Relaxed structures: Au2Bi

Hydrostatic pressure was applied to Au2Bi. The atoms and the lattice relaxed at each pressure.

Au2Bi (Fd-3m), at 0.5 GPa, relaxed in PBE (VASP):
{"group": "Fd-3m", "origin": 2, "cell": {"a": 8.069}, "sites": [["Au", "16c", 0, 0, 0], ["Bi", "8b", 0.125, 0.125, 0.625]]}

Au2Bi (Fd-3m), at 1 GPa, relaxed in PBE (VASP):
{"group": "Fd-3m", "origin": 2, "cell": {"a": 8.056}, "sites": [["Au", "16c", 0, 0, 0], ["Bi", "8b", 0.125, 0.125, 0.625]]}

Au2Bi (Fd-3m), at 1.5 GPa, relaxed in PBE (VASP):
{"group": "Fd-3m", "origin": 2, "cell": {"a": 8.044}, "sites": [["Au", "16c", 0, 0, 0], ["Bi", "8b", 0.125, 0.125, 0.625]]}
